Crystal record: MnCoAs2O7 (C2)

The starting structure is that of Mn2P2O7 (C2), with the Mn on one of its sites replaced by Co, and P replaced by As.

VASP relaxed the atoms and the lattice in PBE+U, with PBE PAW potentials (O, Mn_pv, Co, As), a 520 eV cutoff, Gaussian smearing of 0.05 eV, U = 3.9 eV on Mn d, U = 3.32 eV on Co d and 4×4×3 k-points along the computed cell's own vectors. r2SCAN was run once at that geometry, with no U, from the same starting spins. The spins are collinear and spin–orbit coupling is left out, so no moment has an orbital part. An atom's moment is the part within a sphere round it, so the atoms' moments needn't add up to the cell's. In a test, such moments on V to Ni lay typically 0.2 to 0.4 μB from measured ordered moments. In a test, a search of spin orders like the one below ended with antiparallel spins for three in four known antiferromagnets, and with parallel ones for seven in eight ferromagnets.

Computing times, on virtual CPUs of a shared server
Method | k-points | Work | Runs | Total CPU time
PBE+U (VASP) | 4×4×3 | 1 cell of 22 atoms, relaxed | 8 | 2.5 h
r2SCAN (VASP) | 4×4×3 | 1 cell of 22 atoms, fixed geometry | 1 | 50 min
A total includes any relaxation, mostly from another method's geometry, and further runs for band edges, spin states, other properties or references, whose cells and meshes can differ.

The PBE+U formation energy is against the pure elements, each relaxed by the same method but with no U on Mn or Co. It includes the fitted corrections of Wang et al. (2021) that the Materials Project uses: −0.687 eV for each O, −1.668 eV for each Mn and −1.638 eV for each Co. In a test on known compounds, such values lay typically 0.05 eV per atom from measured enthalpies, and over 0.18 in one case of ten. It doesn't show whether the crystal is stable against other compounds.

Net spin moment of the 22-atom cell: PBE+U gives 0.00 μB, r2SCAN gives 0.00 μB
Formation energy: PBE+U gives −1.742 eV/atom
Volume: PBE+U gives 12.75 Å³ per atom

In PBE+U the state given has antiparallel spins that cancel, and a gap at the computed k-points. Its spins started with sizes of 5 μB on Mn and 4 μB on Co. The cell was doubled to hold this order. The crystal was first relaxed from a start with parallel spins, and two other patterns of signs were then tried at that geometry. The lower lay 12 meV per atom of Co or Mn below the first state, so it was relaxed in its turn and is the one given. The first had parallel spins, with a net moment of 16.00 μB for this cell. An order that wasn't tried may lie lower. The relaxation kept the symmetry of the atoms and their starting spins. Any distortions of under 0.02 Å were then averaged out.

The crystal is monoclinic (C2). Its 22-atom cell in extended XYZ format, in Å:
22
Lattice="3.3762 -4.3837 -0.0146 3.3762 4.3837 -0.0146 -2.0471 0 9.4878" pbc="T T T"
O 2.864 3.907 2.357
O 4.513 1.485 3.656
O 1.216 1.485 1.059
O 4.248 -1.35 3.787
O 1.481 -1.35 0.928
O 3.803 0.082 1.284
O 1.926 0.082 3.43
O 1.841 3.907 7.101
O 3.489 1.485 8.4
O 0.193 1.485 5.803
O 3.224 -1.35 8.531
O 0.457 -1.35 5.671
O 2.78 0.082 6.028
O 0.902 0.082 8.174
Mn 3.376 1.784 -0.015
Mn 2.353 1.784 4.729
Co 3.376 -1.573 -0.015
Co 2.353 -1.573 4.729
As 4.598 0.015 2.803
As 1.131 0.015 1.912
As 3.575 0.015 7.547
As 0.107 0.015 6.656

Spin moments in μB, in the same order of atoms:
PBE+U: 0.00 0.01 −0.01 0.02 −0.02 −0.01 0.01 0.00 −0.01 0.01 −0.02 0.02 0.01 −0.01 4.64 −4.64 −2.74 2.74 0.00 0.00 0.00 0.00
r2SCAN: 0.00 0.01 −0.01 0.02 −0.02 −0.01 0.01 0.00 −0.01 0.01 −0.02 0.02 0.01 −0.01 4.57 −4.57 −2.71 2.71 0.00 0.00 0.00 0.00